Relaxed structures: TlPO3

A uniaxial stress strained TlPO3 along [001]. Positive strain is tensile. Indices refer to the conventional cell of the ordered crystal (P-421c). The atoms and the rest of the lattice relaxed, so that the only stress is the imposed one.

TlPO3 (P-421c), relaxed in PBEsol (VASP):
{"group": "P-42_1c", "cell": {"a": 7.58, "c": 11.074}, "sites": [["O", "8e", 0.0577, 0.1997, 0.5534], ["O", "8e", 0.1137, 0.6944, 0.9639], ["O", "8e", 0.1997, 0.2295, 0.3417], ["P", "8e", 0.1537, 0.7778, 0.5337], ["Tl", "4c", 0, 0, 0.1655], ["Tl", "4d", 0, 0.5, 0.2756]]}

TlPO3 (P-421c), -1% uniaxial strain along [001], relaxed in PBEsol (VASP):
{"group": "P-42_1c", "cell": {"a": 7.604, "c": 10.963}, "sites": [["O", "8e", 0.0576, 0.1987, 0.5543], ["O", "8e", 0.1146, 0.6934, 0.964], ["O", "8e", 0.1983, 0.2292, 0.3403], ["P", "8e", 0.1531, 0.7787, 0.5341], ["Tl", "4c", 0, 0, 0.1657], ["Tl", "4d", 0, 0.5, 0.2744]]}

TlPO3 (P-421c), -0.5% uniaxial strain along [001], relaxed in PBEsol (VASP):
{"group": "P-42_1c", "cell": {"a": 7.593, "c": 11.018}, "sites": [["O", "8e", 0.0576, 0.1992, 0.5539], ["O", "8e", 0.1142, 0.6939, 0.9638], ["O", "8e", 0.199, 0.2294, 0.3411], ["P", "8e", 0.1535, 0.7783, 0.5339], ["Tl", "4c", 0, 0, 0.1655], ["Tl", "4d", 0, 0.5, 0.275]]}

TlPO3 (P-421c), +0.5% uniaxial strain along [001], relaxed in PBEsol (VASP):
{"group": "P-42_1c", "cell": {"a": 7.569, "c": 11.129}, "sites": [["O", "8e", 0.0578, 0.2002, 0.553], ["O", "8e", 0.1132, 0.6948, 0.9639], ["O", "8e", 0.2004, 0.2296, 0.3424], ["P", "8e", 0.1539, 0.7774, 0.5336], ["Tl", "4c", 0, 0, 0.1653], ["Tl", "4d", 0, 0.5, 0.2763]]}

TlPO3 (P-421c), +1% uniaxial strain along [001], relaxed in PBEsol (VASP):
{"group": "P-42_1c", "cell": {"a": 7.556, "c": 11.184}, "sites": [["O", "8e", 0.0577, 0.2008, 0.5526], ["O", "8e", 0.1127, 0.6954, 0.9637], ["O", "8e", 0.2013, 0.2299, 0.3432], ["P", "8e", 0.1543, 0.777, 0.5333], ["Tl", "4c", 0, 0, 0.1652], ["Tl", "4d", 0, 0.5, 0.2767]]}

TlPO3 (P-421c), +1% uniaxial strain along [001], other dimensions held, relaxed in PBEsol (VASP):
{"group": "P-42_1c", "cell": {"a": 7.58, "c": 11.184}, "sites": [["O", "8e", 0.0569, 0.2003, 0.5526], ["O", "8e", 0.1145, 0.6954, 0.9631], ["O", "8e", 0.2007, 0.2302, 0.3435], ["P", "8e", 0.1544, 0.7779, 0.5331], ["Tl", "4c", 0, 0, 0.1653], ["Tl", "4d", 0, 0.5, 0.2774]]}
